Relaxed structures: CuPN2

A uniaxial stress strained CuPN2 along [110]. Positive strain is tensile. The atoms and the rest of the lattice relaxed, so that the only stress is the imposed one.

CuPN2 (I-42d), relaxed in SG4 (VASP):
{"group": "I-42d", "cell": {"a": 4.418, "c": 7.724}, "sites": [["Cu", "4a", 0, 0, 0], ["N", "8d", 0.1706, 0.75, 0.625], ["P", "4b", 0, 0, 0.5]]}

CuPN2 (I-42d), +0.75% uniaxial strain along [110], relaxed in r2SCAN (VASP):
{"group": "Fdd2", "cell": {"a": 6.305, "b": 6.355, "c": 7.644}, "sites": [["Cu", "8a", 0, 0, 0.2499], ["N", "16b", 0.0428, 0.2066, 0.8749], ["P", "8a", 0, 0, 0.7503]]}

CuPN2 (I-42d), +0.75% uniaxial strain along [110], relaxed in PBEsol (VASP):
{"group": "Fdd2", "cell": {"a": 6.247, "b": 6.296, "c": 7.727}, "sites": [["Cu", "8a", 0, 0, 0.2501], ["N", "16b", 0.0392, 0.2102, 0.8749], ["P", "8a", 0, 0, 0.7502]]}

CuPN2 (I-42d), +0.75% uniaxial strain along [110], relaxed in SG4 (VASP):
{"group": "Fdd2", "cell": {"a": 6.246, "b": 6.295, "c": 7.696}, "sites": [["Cu", "8a", 0, 0, 0.2502], ["N", "16b", 0.0396, 0.2097, 0.8748], ["P", "8a", 0, 0, 0.7502]]}

CuPN2 (I-42d), +1.5% uniaxial strain along [110], relaxed in r2SCAN (VASP):
{"group": "Fdd2", "cell": {"a": 6.302, "b": 6.402, "c": 7.617}, "sites": [["Cu", "8a", 0, 0, 0.2497], ["N", "16b", 0.0427, 0.2059, 0.8749], ["P", "8a", 0, 0, 0.7505]]}

CuPN2 (I-42d), +1.5% uniaxial strain along [110], relaxed in PBEsol (VASP):
{"group": "Fdd2", "cell": {"a": 6.245, "b": 6.343, "c": 7.699}, "sites": [["Cu", "8a", 0, 0, 0.2501], ["N", "16b", 0.0391, 0.2096, 0.8747], ["P", "8a", 0, 0, 0.7504]]}

CuPN2 (I-42d), +1.5% uniaxial strain along [110], relaxed in SG4 (VASP):
{"group": "Fdd2", "cell": {"a": 6.244, "b": 6.341, "c": 7.667}, "sites": [["Cu", "8a", 0, 0, 0.2502], ["N", "16b", 0.0396, 0.2091, 0.8747], ["P", "8a", 0, 0, 0.7504]]}

CuPN2 (I-42d), +2.25% uniaxial strain along [110], relaxed in r2SCAN (VASP):
{"group": "Fdd2", "cell": {"a": 6.3, "b": 6.45, "c": 7.59}, "sites": [["Cu", "8a", 0, 0, 0.2492], ["N", "16b", 0.0428, 0.2053, 0.8749], ["P", "8a", 0, 0, 0.7509]]}

CuPN2 (I-42d), +2.25% uniaxial strain along [110], relaxed in PBEsol (VASP):
{"group": "Fdd2", "cell": {"a": 6.243, "b": 6.39, "c": 7.671}, "sites": [["Cu", "8a", 0, 0, 0.2499], ["N", "16b", 0.0391, 0.209, 0.8747], ["P", "8a", 0, 0, 0.7507]]}

CuPN2 (I-42d), +2.25% uniaxial strain along [110], relaxed in SG4 (VASP):
{"group": "Fdd2", "cell": {"a": 6.242, "b": 6.388, "c": 7.638}, "sites": [["Cu", "8a", 0, 0, 0.2501], ["N", "16b", 0.0396, 0.2085, 0.8746], ["P", "8a", 0, 0, 0.7507]]}

CuPN2 (I-42d), +2.25% uniaxial strain along [110], other dimensions held, relaxed in r2SCAN (VASP):
{"group": "Fdd2", "cell": {"a": 6.308, "b": 6.45, "c": 7.671}, "sites": [["Cu", "8a", 0, 0, 0.2491], ["N", "16b", 0.0432, 0.2049, 0.875], ["P", "8a", 0, 0, 0.7509]]}

CuPN2 (I-42d), +2.25% uniaxial strain along [110], other dimensions held, relaxed in PBEsol (VASP):
{"group": "Fdd2", "cell": {"a": 6.249, "b": 6.39, "c": 7.756}, "sites": [["Cu", "8a", 0, 0, 0.2497], ["N", "16b", 0.0395, 0.2087, 0.8748], ["P", "8a", 0, 0, 0.7507]]}

CuPN2 (I-42d), +2.25% uniaxial strain along [110], other dimensions held, relaxed in SG4 (VASP):
{"group": "Fdd2", "cell": {"a": 6.248, "b": 6.388, "c": 7.725}, "sites": [["Cu", "8a", 0, 0, 0.2499], ["N", "16b", 0.04, 0.2082, 0.8747], ["P", "8a", 0, 0, 0.7507]]}
